Relaxed structures: Pt4S2Se5Te

The amount of As in Pt4S2Se5Te was varied, by putting it in place of one S atom (site 1 of 2) in cells of 36 and 24 atoms. In each cell the atoms and the lattice relaxed.

Pt4S2Se5Te (Cm), relaxed in r2SCAN+rVV10 (VASP):
{"group": "Cm", "cell": {"a": 12.512, "b": 3.721, "c": 12.613, "beta": 118.48}, "sites": [["Pt", "2a", 0.015, 0.5, 0.4967], ["Pt", "2a", 0.251, 0, 0.7477], ["Pt", "2a", 0.252, 0.5, 0.2537], ["Pt", "2a", 0.4836, 0.5, 0.0001], ["S", "2a", 0.1146, 0.5, 0.7122], ["S", "2a", 0.3875, 0.5, 0.782], ["Se", "2a", 0.1305, 0.5, 0.0255], ["Se", "2a", 0.1613, 0, 0.5217], ["Se", "2a", 0.3374, 0, 0.9729], ["Se", "2a", 0.3729, 0.5, 0.4804], ["Se", "2a", 0.3975, 0, 0.2689], ["Te", "2a", 0.0966, 0, 0.2382]]}

As substituting for S (site 1 of 2) in Pt4S2Se5Te (Cm), 16.7% As, relaxed in PBE+D3(BJ) (VASP):
36
Lattice="5.8584 -5.6538 -0.5115 -5.8584 -5.6538 0.5115 -5.3601 0 -10.38" pbc="T T T"
Se -6.977 -9.411 -10.057
Se -6.948 -5.654 -10.081
Se -6.977 -1.896 -10.057
Te 0.683 -5.654 -8.284
Pt -1.116 -7.541 -7.997
Pt -1.116 -3.766 -7.997
Te -5.182 -7.544 -7.837
Te -5.182 -3.764 -7.837
Se -2.772 -9.432 -7.664
Se -2.767 -5.654 -7.664
Se -2.772 -1.876 -7.664
Pt -6.96 -5.654 -7.509
Se -1.097 -7.528 -5.452
Se -1.097 -3.779 -5.452
Se 1.473 -5.654 -5.359
Pt -2.726 -9.435 -5.138
Pt -2.778 -5.654 -5.135
Pt -2.726 -1.872 -5.138
Se -4.402 -7.571 -4.857
Se -6.914 -5.654 -4.94
Se -4.402 -3.737 -4.857
Pt 1.632 -5.654 -2.853
S -2.659 -9.51 -2.736
S -2.872 -5.654 -2.719
S -2.659 -1.798 -2.736
S 0.096 -7.506 -2.524
S 0.096 -3.801 -2.524
Pt -4.299 -7.564 -2.373
Pt -4.299 -3.743 -2.373
As -5.948 -5.654 -2.072
Se 1.672 -9.458 -0.403
Se 1.672 -1.849 -0.403
Se 1.737 -5.654 -0.338
Pt 0.068 -7.538 -0.089
Pt 0.068 -3.77 -0.089
Pt -5.849 -5.654 0.448

As substituting for S (site 1 of 2) in Pt4S2Se5Te (Cm), 25% As, relaxed in PBE+D3(BJ) (VASP):
24
Lattice="-5.8349 1.8994 0.5294 -0.0163 7.5487 -0.0111 0.5383 -1.8717 -10.8905" pbc="T T T"
Se -1.094 0.013 -10.58
Se -1.107 3.779 -10.579
Pt -1.072 0.022 -7.999
Pt -1.087 3.785 -8.004
Te -5.136 3.805 -7.839
Te -5.137 7.581 -7.777
Se -2.739 5.682 -7.656
Se -2.731 1.895 -7.639
Se -1.043 3.785 -5.456
Se -1.028 0.036 -5.414
Pt -2.711 1.906 -5.113
Pt -2.68 5.685 -5.132
Se -4.361 7.543 -4.851
Se -4.338 3.812 -4.836
S -2.8 1.895 -2.7
S -2.567 5.73 -2.733
As -0.068 -0.048 -2.595
S 0.099 3.763 -2.552
Pt -4.249 3.799 -2.357
Pt -4.26 7.538 -2.362
Pt 0.001 -0.007 -0.07
Se -4.182 3.759 0.122
Se -4.185 7.587 0.131
Pt -5.807 5.671 0.42

As substituting for S (site 1 of 2) in Pt4S2Se5Te (Cm), 25% As, relaxed in r2SCAN+rVV10 (VASP):
24
Lattice="-6.0766 1.884 0.3672 -0.0097 7.51 -0.0095 0.2452 -1.8648 -11.0008" pbc="T T T"
Se -1.343 0.014 -10.66
Se -1.356 3.758 -10.665
Pt -1.317 0.017 -8.099
Te -5.603 3.776 -8.077
Pt -1.332 3.761 -8.104
Te -5.599 7.528 -8.006
Se -3.009 1.882 -7.803
Se -3.01 5.65 -7.817
Se -1.339 3.756 -5.571
Se -1.324 0.028 -5.54
Pt -3.013 1.889 -5.28
Pt -2.979 5.649 -5.293
Se -4.643 3.789 -5.008
Se -4.66 7.497 -5.017
S -3.078 1.881 -2.872
S -2.863 5.668 -2.898
As -0.084 -0.019 -2.568
Pt -4.53 3.775 -2.525
Pt -4.541 7.502 -2.527
S -6.022 5.633 -2.16
Se -4.397 3.732 -0.05
Se -4.397 7.546 -0.045
Pt -6.04 1.879 0.321
Pt -6.009 5.637 0.288
